Relaxed structures: TiMoRuCo3

In TiMoRuCo3, every Mo atom was replaced by Ta or W. Each began in the structure of TiMoRuCo3, and the atoms and the lattice relaxed within its symmetry.

TiMoRuCo3 (R3m), unstable to distortion according to a learned potential, relaxed in PBEsol (VASP):
{"group": "R3m", "cell": {"a": 4.663, "c": 11.859}, "sites": [["Co", "9b", 0.0013, 0.5007, 0.1272], ["Mo", "3a", 0, 0, 0.9991], ["Ru", "3a", 0, 0, 0.6267], ["Ti", "3a", 0, 0, 0.2425]]}

TiTaRuCo3 (R3m), unstable to distortion according to a learned potential, relaxed in PBEsol (VASP):
{"group": "R3m", "cell": {"a": 4.705, "c": 11.929}, "sites": [["Co", "9b", 0.167, 0.334, 0.2072], ["Ru", "3a", 0, 0, 0.3748], ["Ta", "3a", 0, 0, 0.9993], ["Ti", "3a", 0, 0, 0.7542]]}
